Relaxed structures: MgGeO3

In MgGeO3, one Mg atom in 6 was replaced by Si or Nb. All runs used one cell of 30 atoms, in which the atoms and the lattice relaxed.

Si substituting for Mg in MgGeO3 (Cmcm), 1 in 6, relaxed in r2SCAN (VASP):
30
Lattice="4.2449 4.7643 0.0889 -4.249 4.768 0.0895 -0.0005 0.1327 7.0913" pbc="T T T"
Ge 1.412 4.852 0.173
O -2.834 6.023 0.489
O -0.078 5.995 0.457
O 2.903 5.994 0.458
Si 1.41 7.672 1.676
Mg -0.049 2.457 1.766
Mg -1.38 7.224 1.848
O -1.482 4.006 1.868
O 1.412 3.987 1.906
O 0.057 8.77 1.959
O -2.834 5.973 3.157
O -0.098 5.973 3.264
O 2.926 5.971 3.264
Ge 1.413 4.822 3.588
Ge -4.222 4.819 3.713
Ge -1.445 4.82 3.712
O -0.031 3.573 4.106
O 2.857 3.572 4.109
O -2.833 3.59 4.199
Mg -1.387 2.244 5.048
Mg -0.029 7.01 5.14
O 0.071 0.896 5.32
O 1.414 5.639 5.388
O -1.489 5.663 5.409
Mg 1.416 2.495 5.624
O 0.029 3.693 6.828
O 2.795 3.692 6.829
O -2.836 3.676 6.932
Ge -0.033 0.175 7.018
Ge -1.389 4.94 7.106

Si substituting for Mg in MgGeO3 (Cmcm), 1 in 6, relaxed in PBEsol (VASP):
30
Lattice="4.2618 4.7491 0.0457 -4.2638 4.7508 0.0472 -0.0012 0.0689 7.0722" pbc="T T T"
Ge 1.419 4.81 0.105
O -2.842 5.992 0.448
O -0.063 5.98 0.411
O 2.901 5.979 0.412
Si 1.417 7.578 1.585
Mg -0.04 2.446 1.842
O -1.49 3.964 1.804
O 1.418 3.96 1.837
Mg -1.389 7.196 1.879
O 0.064 8.713 1.851
O -2.845 5.949 3.118
O -0.101 5.947 3.205
O 2.938 5.946 3.205
Ge 1.419 4.809 3.525
Ge -4.242 4.768 3.654
Ge -1.447 4.768 3.652
O -0.024 3.514 4.006
O 2.861 3.514 4.008
O -2.844 3.537 4.123
Mg -1.394 2.235 5.129
Mg -0.029 6.983 5.17
O 0.063 0.849 5.304
O -1.488 5.598 5.349
O 1.419 5.586 5.323
Mg 1.42 2.416 5.527
O 0.017 3.599 6.725
O 2.817 3.599 6.727
O -2.846 3.554 6.84
Ge -0.028 0.111 7.006
Ge -1.397 4.86 7.052

Nb substituting for Mg in MgGeO3 (Cmcm), 1 in 6, spin-polarized, relaxed in r2SCAN (VASP):
{"group": "Amm2", "cell": {"a": 6.972, "b": 8.626, "c": 9.51}, "sites": [["Ge", "4c", 0.2521, 0, 0.3295], ["Ge", "8f", 0.2527, 0.1692, 0.8365], ["Mg", "2b", 0.5, 0, 0.0721], ["Mg", "4d", 0, 0.1615, 0.0956], ["Mg", "4e", 0.5, 0.1686, 0.5692], ["Nb", "2a", 0, 0, 0.6027], ["O", "2a", 0, 0, 0.2491], ["O", "2b", 0.5, 0, 0.4169], ["O", "4c", 0.1905, 0, 0.9639], ["O", "4c", 0.2987, 0, 0.7003], ["O", "4d", 0, 0.1734, 0.7532], ["O", "4e", 0.5, 0.1648, 0.9172], ["O", "8f", 0.1927, 0.165, 0.4624], ["O", "8f", 0.31, 0.1673, 0.2015]]}

Nb substituting for Mg in MgGeO3 (Cmcm), 1 in 6, spin-polarized, relaxed in PBEsol (VASP):
{"group": "Amm2", "cell": {"a": 6.978, "b": 8.668, "c": 9.509}, "sites": [["Ge", "4c", 0.2522, 0, 0.3294], ["Ge", "8f", 0.2519, 0.1695, 0.8369], ["Mg", "2b", 0.5, 0, 0.0723], ["Mg", "4d", 0, 0.1606, 0.0953], ["Mg", "4e", 0.5, 0.1676, 0.5701], ["Nb", "2a", 0, 0, 0.5998], ["O", "2a", 0, 0, 0.2495], ["O", "2b", 0.5, 0, 0.4169], ["O", "4c", 0.19, 0, 0.9656], ["O", "4c", 0.2962, 0, 0.6978], ["O", "4d", 0, 0.1716, 0.7475], ["O", "4e", 0.5, 0.166, 0.9184], ["O", "8f", 0.1899, 0.1599, 0.4654], ["O", "8f", 0.3094, 0.166, 0.201]]}
